Relaxed structures: NaH3N2C2O3

In NaH3N2C2O3, one O atom in 12 (site 1 of 3) was replaced by F, P or As. All runs used one cell of 44 atoms, in which the atoms and the lattice relaxed.

NaH3N2C2O3 (P21/m), relaxed in HSE06:
{"group": "P2_1/m", "cell": {"a": 5.018, "b": 6.566, "c": 7.277, "beta": 107.17}, "sites": [["C", "2e", 0.2295, 0.75, 0.4436], ["C", "2e", 0.4533, 0.75, 0.6171], ["H", "2e", 0.0157, 0.75, 0.4478], ["H", "2e", 0.3317, 0.25, 0.3812], ["H", "2e", 0.4649, 0.25, 0.8588], ["N", "2e", 0.2593, 0.75, 0.2737], ["N", "2e", 0.412, 0.75, 0.7872], ["Na", "2a", 0, 0, 0], ["O", "2e", 0.1729, 0.75, 0.8133], ["O", "2e", 0.373, 0.25, 0.061], ["O", "2e", 0.4659, 0.25, 0.7232]]}

NaH3N2C2O3 (P21/m), relaxed in PBEsol:
{"group": "P2_1/m", "cell": {"a": 4.98, "b": 6.439, "c": 7.269, "beta": 107.55}, "sites": [["C", "2e", 0.2274, 0.75, 0.4388], ["C", "2e", 0.4516, 0.75, 0.6134], ["H", "2e", 0.0081, 0.75, 0.4406], ["H", "2e", 0.3278, 0.25, 0.382], ["H", "2e", 0.4607, 0.25, 0.8672], ["N", "2e", 0.2593, 0.75, 0.2673], ["N", "2e", 0.4061, 0.75, 0.7842], ["Na", "2a", 0, 0, 0], ["O", "2e", 0.1623, 0.75, 0.8075], ["O", "2e", 0.3752, 0.25, 0.0602], ["O", "2e", 0.4617, 0.25, 0.7272]]}

NaH3N2C2O3 (P21/m), relaxed in r2SCAN:
{"group": "P2_1/m", "cell": {"a": 4.982, "b": 6.32, "c": 7.29, "beta": 107.17}, "sites": [["C", "2e", 0.2261, 0.75, 0.4403], ["C", "2e", 0.4515, 0.75, 0.6122], ["H", "2e", 0.0107, 0.75, 0.4447], ["H", "2e", 0.3315, 0.25, 0.3853], ["H", "2e", 0.4656, 0.25, 0.8637], ["N", "2e", 0.2541, 0.75, 0.2689], ["N", "2e", 0.4091, 0.75, 0.7831], ["Na", "2a", 0, 0, 0], ["O", "2e", 0.1669, 0.75, 0.8093], ["O", "2e", 0.3725, 0.25, 0.0641], ["O", "2e", 0.4649, 0.25, 0.7273]]}

NaH3N2C2O3 (P21/m), relaxed in r2SCAN+D4:
{"group": "P2_1/m", "cell": {"a": 4.954, "b": 6.232, "c": 7.282, "beta": 107.13}, "sites": [["C", "2e", 0.2246, 0.75, 0.4388], ["C", "2e", 0.4509, 0.75, 0.6108], ["H", "2e", 0.0079, 0.75, 0.4431], ["H", "2e", 0.3307, 0.25, 0.3863], ["H", "2e", 0.4649, 0.25, 0.865], ["N", "2e", 0.2533, 0.75, 0.2674], ["N", "2e", 0.4073, 0.75, 0.7815], ["Na", "2a", 0, 0, 0], ["O", "2e", 0.1634, 0.75, 0.807], ["O", "2e", 0.3739, 0.25, 0.0654], ["O", "2e", 0.4642, 0.25, 0.7285]]}

F substituting for O (site 1 of 3) in NaH3N2C2O3 (P21/m), 1 in 12, spin-polarized, relaxed in HSE06:
44
Lattice="2.9154 0 6.937 -5.1841 6.5854 0 -5.1841 -6.5854 0" pbc="T T T"
Na -5.075 -3.194 0.055
Na -10.259 -0.098 0.055
O -8.527 -1.73 0.388
O -3.343 -1.563 0.388
H -7.994 1.646 0.94
H -2.88 1.646 1.043
O -6.521 -1.655 1.272
O -1.337 -1.638 1.272
N -7.779 -1.686 1.446
N -2.594 -1.607 1.446
O -8.26 1.646 1.906
N -4.547 1.646 1.921
N -4.436 -4.939 1.964
O -3.169 1.646 1.967
H -4.25 -1.581 2.61
C -3.175 -1.622 2.627
H -4.25 4.873 2.61
C -3.175 4.915 2.627
H -6.159 1.646 3.091
C -5.077 1.646 3.093
C -4.876 -4.939 3.169
H -0.762 1.646 3.329
C -2.445 -1.694 3.844
H -1.363 -1.722 3.831
H -6.547 -1.571 3.831
C -2.445 4.987 3.844
H -2.908 -4.939 4.172
C -3.985 -4.939 4.298
C -4.364 1.646 4.322
H -3.286 1.646 4.396
O -4.352 -1.686 4.974
N -2.98 -1.734 5.017
O -4.352 4.979 4.974
N -2.98 5.027 5.017
N -4.987 1.646 5.479
N 0.756 1.646 5.488
O -6.256 1.646 5.619
F -1.551 1.646 5.627
H -4.667 -1.727 5.909
H 0.518 -1.566 5.909
O -4.282 1.646 6.561
O 1.299 1.646 6.587
Na -2.353 0.057 6.848
Na -2.353 3.235 6.848

F substituting for O (site 1 of 3) in NaH3N2C2O3 (P21/m), 1 in 12, spin-polarized, relaxed in PBEsol:
44
Lattice="2.8468 0 6.892 -5.1105 6.4569 0.0201 -5.1105 -6.4569 0.0201" pbc="T T T"
Na -5.026 -3.16 0.076
Na -10.137 -0.068 0.096
O -8.411 -1.696 0.415
O -3.3 -1.533 0.394
H -7.827 1.614 0.916
H -2.716 1.614 1.01
O -6.397 -1.605 1.331
O -1.286 -1.624 1.311
N -7.662 -1.643 1.492
N -2.551 -1.585 1.472
N -4.365 -4.843 1.924
O -8.108 1.614 1.912
N -4.425 1.614 1.869
O -3.043 1.614 1.951
H -4.241 -1.547 2.627
H -4.241 4.775 2.627
C -3.153 -1.598 2.657
C -3.153 4.827 2.657
H -6.083 1.614 3.021
C -4.988 1.614 3.044
C -4.837 -4.843 3.133
H -0.814 1.614 3.238
C -2.432 -1.683 3.872
H -1.337 -1.733 3.867
H -6.448 -1.496 3.887
C -2.432 4.911 3.872
H -2.891 -4.843 4.195
C -3.988 -4.843 4.286
C -4.291 1.614 4.277
H -3.199 1.614 4.369
O -4.355 -1.621 5.004
O 0.756 -1.608 4.984
N -2.981 -1.707 5.054
N -2.981 4.936 5.054
N -4.93 1.614 5.439
N 0.622 1.614 5.45
F -1.571 1.614 5.51
O -6.205 1.614 5.575
H 0.428 -1.558 5.946
H -4.682 -1.671 5.966
O -4.215 1.614 6.536
O 1.194 1.614 6.559
Na -2.319 0.037 6.828
Na -2.319 3.191 6.828

F substituting for O (site 1 of 3) in NaH3N2C2O3 (P21/m), 1 in 12, spin-polarized, relaxed in r2SCAN:
44
Lattice="2.8692 0 6.9365 -5.1239 6.3306 0.0092 -5.1239 -6.3306 0.0092" pbc="T T T"
Na -5.029 -3.095 0.069
Na -10.153 -0.07 0.079
O -8.46 -1.682 0.434
O -3.336 -1.484 0.425
H -7.872 1.583 0.916
H -2.805 1.583 0.997
O -6.438 -1.59 1.32
O -1.314 -1.575 1.31
N -7.702 -1.627 1.498
N -2.578 -1.538 1.489
N -4.391 -4.748 1.926
O -8.134 1.583 1.888
N -4.486 1.583 1.879
O -3.089 1.583 1.928
C -3.162 -1.555 2.679
H -4.237 -1.506 2.659
H -4.237 4.672 2.659
C -3.162 4.72 2.679
C -4.833 -4.748 3.139
H -6.093 1.583 3.068
C -5.01 1.583 3.065
H -0.782 1.583 3.276
H -1.343 -1.677 3.867
C -2.426 -1.635 3.885
H -6.467 -1.489 3.876
C -2.426 4.801 3.885
H -2.877 -4.748 4.163
C -3.956 -4.748 4.272
C -4.289 1.583 4.283
H -3.211 1.583 4.356
O -4.343 -1.595 5.026
O 0.781 -1.57 5.017
N -2.953 -1.668 5.071
N -2.953 4.834 5.071
N -4.912 1.583 5.451
N 0.697 1.583 5.453
O -6.186 1.583 5.599
F -1.521 1.583 5.588
H -4.65 -1.656 5.967
H 0.474 -1.51 5.957
O -4.194 1.583 6.539
O 1.268 1.583 6.555
Na -2.333 0.036 6.875
Na -2.333 3.13 6.875

F substituting for O (site 1 of 3) in NaH3N2C2O3 (P21/m), 1 in 12, spin-polarized, relaxed in r2SCAN+D4:
44
Lattice="2.842 0 6.922 -5.0883 6.2452 0.0145 -5.0883 -6.2452 0.0145" pbc="T T T"
Na -4.994 -3.056 0.078
Na -10.082 -0.066 0.092
O -8.395 -1.663 0.444
O -3.307 -1.459 0.43
H -7.812 1.561 0.92
H -2.773 1.561 0.992
O -6.377 -1.565 1.338
O -1.289 -1.557 1.324
N -7.642 -1.605 1.512
N -2.554 -1.517 1.497
N -4.366 -4.684 1.921
O -8.074 1.561 1.892
N -4.455 1.561 1.871
O -3.059 1.561 1.925
H -4.217 -1.482 2.66
C -3.142 -1.533 2.683
H -4.217 4.605 2.66
C -3.142 4.656 2.683
C -4.812 -4.684 3.133
H -6.066 1.561 3.055
C -4.983 1.561 3.055
H -0.798 1.561 3.26
H -1.325 -1.658 3.874
C -2.408 -1.615 3.889
H -6.413 -1.464 3.888
C -2.408 4.737 3.889
H -2.859 -4.684 4.162
C -3.939 -4.684 4.267
C -4.264 1.561 4.273
H -3.186 1.561 4.345
O -4.328 -1.571 5.024
O 0.76 -1.551 5.009
N -2.939 -1.647 5.073
N -2.939 4.769 5.073
N -4.887 1.561 5.439
N 0.674 1.561 5.44
O -6.16 1.561 5.586
F -1.517 1.561 5.564
H -4.636 -1.634 5.965
H 0.453 -1.488 5.95
O -4.17 1.561 6.528
O 1.244 1.561 6.543
Na -2.323 0.032 6.866
Na -2.323 3.091 6.866

P substituting for O (site 1 of 3) in NaH3N2C2O3 (P21/m), 1 in 12, spin-polarized, relaxed in HSE06:
44
Lattice="2.8547 0 6.959 -5.1679 6.7698 0.035 -5.1679 -6.7698 0.035" pbc="T T T"
Na -5.385 -0.209 0.238
Na -5.385 3.594 0.238
O -3.464 -1.714 0.537
O -8.632 -1.67 0.572
H -7.719 1.692 0.883
H -2.796 1.692 0.955
O -1.474 -1.619 1.449
O -6.642 -1.766 1.484
N -7.9 -1.708 1.64
N -2.732 -1.677 1.605
N -4.194 -5.077 1.804
O -7.993 1.692 1.837
N -4.472 1.692 1.859
O -3.096 1.692 1.888
H -4.401 -1.756 2.752
C -3.327 -1.703 2.782
H -4.401 5.141 2.752
C -3.327 5.087 2.782
C -4.678 -5.077 2.997
C -4.994 1.692 3.038
H -0.596 1.692 3.003
H -6.076 1.692 3.055
H -6.692 -1.746 4.034
C -2.606 -1.689 4.007
H -1.524 -1.639 3.999
C -2.606 5.074 4.007
C -3.936 -5.077 4.206
H -2.859 -5.077 4.246
C -4.25 1.692 4.243
H -3.175 1.692 4.237
O -4.515 -1.781 5.135
O 0.653 -1.604 5.1
N -3.142 -1.734 5.179
N -3.142 5.119 5.179
N 0.594 1.692 5.322
N -4.809 1.692 5.433
O -6.058 1.692 5.636
P -1.101 1.692 5.58
H 0.345 -1.58 6.034
H -4.823 -1.805 6.069
O 1.281 1.692 6.45
O -4.03 1.692 6.472
Na -2.251 -3.432 6.961
Na -7.419 0.048 6.996

P substituting for O (site 1 of 3) in NaH3N2C2O3 (P21/m), 1 in 12, spin-polarized, relaxed in PBEsol:
44
Lattice="2.8166 0 6.9264 -5.1112 6.6166 0.0399 -5.1112 -6.6166 0.0399" pbc="T T T"
Na -5.34 -0.197 0.26
Na -5.34 3.505 0.26
O -3.405 -1.641 0.531
O -8.516 -1.667 0.571
H -7.601 1.654 0.822
H -2.701 1.654 0.869
O -6.518 -1.789 1.516
O -1.407 -1.52 1.476
N -2.673 -1.597 1.619
N -7.784 -1.711 1.659
N -4.144 -4.962 1.765
O -7.876 1.654 1.806
N -4.4 1.654 1.788
O -3.022 1.654 1.828
H -4.374 -1.714 2.757
C -3.288 -1.641 2.799
C -3.288 4.949 2.799
H -4.374 5.022 2.757
C -4.63 -4.962 2.975
H -6.038 1.654 2.978
C -4.942 1.654 2.976
H -0.618 1.654 2.976
C -2.577 -1.622 4.024
H -1.483 -1.555 4.028
C -2.577 4.93 4.024
H -6.594 -1.754 4.068
C -3.897 -4.962 4.181
H -2.807 -4.962 4.245
C -4.208 1.654 4.181
H -3.116 1.654 4.184
O 0.607 -1.556 5.111
O -4.504 -1.753 5.151
N -3.128 -1.683 5.205
N -3.128 4.991 5.205
N 0.542 1.654 5.292
N -4.78 1.654 5.378
P -1.156 1.654 5.514
O -6.036 1.654 5.583
H -4.823 -1.777 6.113
H 0.288 -1.531 6.073
O -3.988 1.654 6.429
O 1.211 1.654 6.446
Na -2.248 -3.341 6.958
Na -7.359 0.033 6.998

P substituting for O (site 1 of 3) in NaH3N2C2O3 (P21/m), 1 in 12, spin-polarized, relaxed in r2SCAN:
44
Lattice="2.834 0 6.9719 -5.1439 6.476 0.0406 -5.1439 -6.476 0.0406" pbc="T T T"
Na -5.398 -0.182 0.271
Na -5.398 3.42 0.271
O -8.6 -1.647 0.6
O -3.456 -1.592 0.56
H -7.673 1.619 0.863
H -2.793 1.619 0.928
O -6.593 -1.755 1.514
O -1.449 -1.483 1.473
N -2.714 -1.555 1.634
N -7.858 -1.683 1.674
N -4.182 -4.857 1.777
O -7.935 1.619 1.823
N -4.479 1.619 1.841
O -3.084 1.619 1.869
H -4.386 -1.662 2.787
C -3.311 -1.598 2.82
C -3.311 4.836 2.82
H -4.386 4.9 2.787
C -4.657 -4.857 2.986
C -4.991 1.619 3.036
H -0.6 1.619 2.987
H -6.074 1.619 3.06
C -2.587 -1.591 4.036
H -1.504 -1.542 4.028
C -2.587 4.829 4.036
H -6.648 -1.696 4.068
C -3.914 -4.857 4.185
H -2.837 -4.857 4.233
C -4.238 1.619 4.227
H -3.162 1.619 4.217
O 0.633 -1.553 5.129
O -4.511 -1.685 5.17
N -3.119 -1.645 5.221
N -3.119 4.883 5.221
N 0.581 1.619 5.305
N -4.794 1.619 5.428
O -6.048 1.619 5.644
P -1.104 1.619 5.561
H -4.812 -1.746 6.108
H 0.332 -1.492 6.068
O 1.275 1.619 6.443
O -3.998 1.619 6.469
Na -2.246 -3.267 6.994
Na -7.39 0.029 7.035

P substituting for O (site 1 of 3) in NaH3N2C2O3 (P21/m), 1 in 12, spin-polarized, relaxed in r2SCAN+D4:
44
Lattice="2.8137 0 6.9585 -5.1143 6.3768 0.0435 -5.1143 -6.3768 0.0435" pbc="T T T"
Na -5.372 -0.179 0.279
Na -5.372 3.367 0.279
O -8.539 -1.631 0.602
O -3.424 -1.557 0.559
H -7.625 1.594 0.864
H -2.765 1.594 0.925
O -6.537 -1.75 1.526
O -1.422 -1.438 1.483
N -2.688 -1.519 1.637
N -7.803 -1.669 1.68
N -4.162 -4.783 1.775
O -7.885 1.594 1.825
N -4.453 1.594 1.834
O -3.059 1.594 1.865
H -4.363 -1.637 2.783
C -3.29 -1.568 2.819
H -4.363 4.825 2.783
C -3.29 4.756 2.819
C -4.637 -4.783 2.982
H -6.053 1.594 3.045
C -4.971 1.594 3.026
H -0.61 1.594 2.979
C -2.568 -1.563 4.036
H -1.485 -1.516 4.03
C -2.568 4.751 4.036
H -6.6 -1.672 4.073
C -3.895 -4.783 4.18
H -2.819 -4.783 4.231
C -4.221 1.594 4.218
H -3.146 1.594 4.209
O 0.619 -1.536 5.118
O -4.495 -1.652 5.161
N -3.104 -1.617 5.217
N -3.104 4.805 5.217
N 0.565 1.594 5.295
N -4.781 1.594 5.416
P -1.118 1.594 5.539
O -6.035 1.594 5.629
H -4.798 -1.721 6.099
H 0.316 -1.467 6.056
O 1.253 1.594 6.436
O -3.987 1.594 6.458
Na -2.238 -3.214 6.989
Na -7.352 0.025 7.033

As substituting for O (site 1 of 3) in NaH3N2C2O3 (P21/m), 1 in 12, spin-polarized, relaxed in HSE06:
44
Lattice="2.877 0 6.9636 -5.2101 6.8408 0.0366 -5.2101 -6.8408 0.0366" pbc="T T T"
Na -5.446 -0.261 0.255
Na -5.446 3.681 0.255
O -3.508 -1.752 0.555
O -8.718 -1.668 0.592
H -7.756 1.71 0.863
H -2.85 1.71 0.949
O -6.73 -1.767 1.506
O -1.52 -1.653 1.47
N -2.777 -1.713 1.624
N -7.987 -1.708 1.661
N -4.18 -5.131 1.8
O -8.023 1.71 1.82
N -4.526 1.71 1.847
O -3.15 1.71 1.879
H -4.448 -1.789 2.772
C -3.373 -1.738 2.801
H -4.448 5.209 2.772
C -3.373 5.158 2.801
C -4.654 -5.131 2.995
H -6.131 1.71 3.043
C -5.049 1.71 3.027
H -0.529 1.71 3.011
C -2.652 -1.735 4.026
H -1.57 -1.692 4.016
C -2.652 5.155 4.026
H -6.78 -1.729 4.053
C -3.902 -5.131 4.203
H -2.822 -5.131 4.23
C -4.298 1.71 4.227
H -3.223 1.71 4.204
O 0.65 -1.602 5.118
O -4.56 -1.819 5.155
N -3.186 -1.784 5.198
N -3.186 5.205 5.198
N 0.677 1.71 5.312
N -4.841 1.71 5.423
O -6.09 1.71 5.642
As -1.188 1.71 5.564
H -4.869 -1.842 6.087
H 0.341 -1.579 6.051
O 1.343 1.71 6.437
O -4.051 1.71 6.453
Na -2.234 -3.486 6.945
Na -7.444 0.065 6.982

As substituting for O (site 1 of 3) in NaH3N2C2O3 (P21/m), 1 in 12, spin-polarized, relaxed in PBEsol:
44
Lattice="2.8458 0 6.9278 -5.1482 6.6815 0.0343 -5.1482 -6.6815 0.0343" pbc="T T T"
Na -5.404 -0.241 0.278
Na -5.404 3.581 0.278
O -3.446 -1.663 0.546
O -8.594 -1.678 0.58
H -7.626 1.67 0.78
H -2.725 1.67 0.845
O -6.596 -1.814 1.525
O -1.448 -1.527 1.491
N -2.713 -1.615 1.634
N -7.861 -1.726 1.668
N -4.119 -5.011 1.754
O -7.889 1.67 1.768
N -4.435 1.67 1.751
O -3.058 1.67 1.799
H -4.412 -1.746 2.774
C -3.326 -1.666 2.815
C -3.326 5.007 2.815
H -4.412 5.087 2.774
H -6.079 1.67 2.934
C -4.982 1.67 2.938
C -4.589 -5.011 2.968
H -0.54 1.67 2.987
C -2.615 -1.65 4.039
H -1.522 -1.57 4.045
C -2.615 4.991 4.039
H -6.671 -1.77 4.079
C -4.245 1.67 4.14
H -3.154 1.67 4.123
C -3.849 -5.011 4.174
H -2.757 -5.011 4.23
O 0.606 -1.542 5.129
O -4.542 -1.799 5.163
N -3.167 -1.723 5.22
N -3.167 5.063 5.22
N -4.8 1.67 5.345
N 0.627 1.67 5.283
As -1.237 1.67 5.483
O -6.053 1.67 5.569
H -4.864 -1.821 6.123
H 0.284 -1.52 6.089
O -3.991 1.67 6.384
O 1.271 1.67 6.438
Na -2.234 -3.385 6.951
Na -7.382 0.044 6.985

As substituting for O (site 1 of 3) in NaH3N2C2O3 (P21/m), 1 in 12, spin-polarized, relaxed in r2SCAN:
44
Lattice="2.8555 0 6.9751 -5.1878 6.5208 0.0435 -5.1878 -6.5208 0.0435" pbc="T T T"
Na -5.471 -0.216 0.297
Na -5.471 3.477 0.297
O -8.69 -1.656 0.622
O -3.502 -1.604 0.578
H -7.712 1.63 0.841
H -2.857 1.63 0.918
O -6.683 -1.766 1.537
O -1.495 -1.495 1.493
N -7.948 -1.691 1.696
N -2.76 -1.569 1.653
N -4.169 -4.891 1.77
O -7.966 1.63 1.803
N -4.54 1.63 1.831
O -3.144 1.63 1.857
H -4.432 -1.677 2.807
C -3.357 -1.615 2.839
H -4.432 4.938 2.807
C -3.357 4.875 2.839
C -4.63 -4.891 2.982
C -5.048 1.63 3.027
H -0.529 1.63 2.991
H -6.131 1.63 3.054
H -1.551 -1.578 4.048
H -6.739 -1.683 4.092
C -2.634 -1.621 4.057
C -2.634 4.881 4.057
C -3.879 -4.891 4.179
H -2.8 -4.891 4.216
C -4.287 1.63 4.212
H -3.212 1.63 4.184
O 0.628 -1.558 5.145
O -4.559 -1.703 5.188
N -3.166 -1.679 5.24
N -3.166 4.94 5.24
N 0.665 1.63 5.29
N -4.826 1.63 5.42
As -1.181 1.63 5.539
O -6.078 1.63 5.654
H -4.862 -1.777 6.124
H 0.326 -1.483 6.081
O -4.015 1.63 6.45
O -3.851 -4.891 6.47
Na -2.241 -3.298 6.993
Na -7.429 0.038 7.037

As substituting for O (site 1 of 3) in NaH3N2C2O3 (P21/m), 1 in 12, spin-polarized, relaxed in r2SCAN+D4:
44
Lattice="2.8381 0 6.9639 -5.1561 6.418 0.0434 -5.1561 -6.418 0.0434" pbc="T T T"
Na -5.447 -0.211 0.304
Na -5.447 3.42 0.304
O -8.627 -1.644 0.624
O -3.471 -1.565 0.58
H -7.659 1.604 0.831
H -2.82 1.604 0.906
O -6.625 -1.763 1.547
O -1.468 -1.446 1.504
N -7.89 -1.68 1.701
N -2.734 -1.529 1.658
N -4.144 -4.813 1.762
O -7.908 1.604 1.795
N -4.507 1.604 1.815
O -3.113 1.604 1.845
H -4.409 -1.648 2.805
C -3.335 -1.581 2.84
C -3.335 4.79 2.84
H -4.409 4.857 2.805
C -4.604 -4.813 2.973
H -6.103 1.604 3.032
C -5.021 1.604 3.009
H -0.535 1.604 2.983
H -6.687 -1.658 4.095
C -2.614 -1.591 4.058
H -1.531 -1.551 4.052
C -2.614 4.8 4.058
C -3.853 -4.813 4.169
H -2.775 -4.813 4.21
C -4.263 1.604 4.195
H -3.188 1.604 4.168
O 0.614 -1.542 5.139
O -4.542 -1.667 5.183
N -3.15 -1.65 5.239
N -3.15 4.859 5.239
N 0.654 1.604 5.278
N -4.805 1.604 5.4
As -1.189 1.604 5.514
O -6.056 1.604 5.632
H -4.846 -1.751 6.118
H 0.31 -1.458 6.075
O -3.996 1.604 6.431
O 1.318 1.604 6.418
Na -2.231 -3.241 6.991
Na -7.387 0.032 7.034
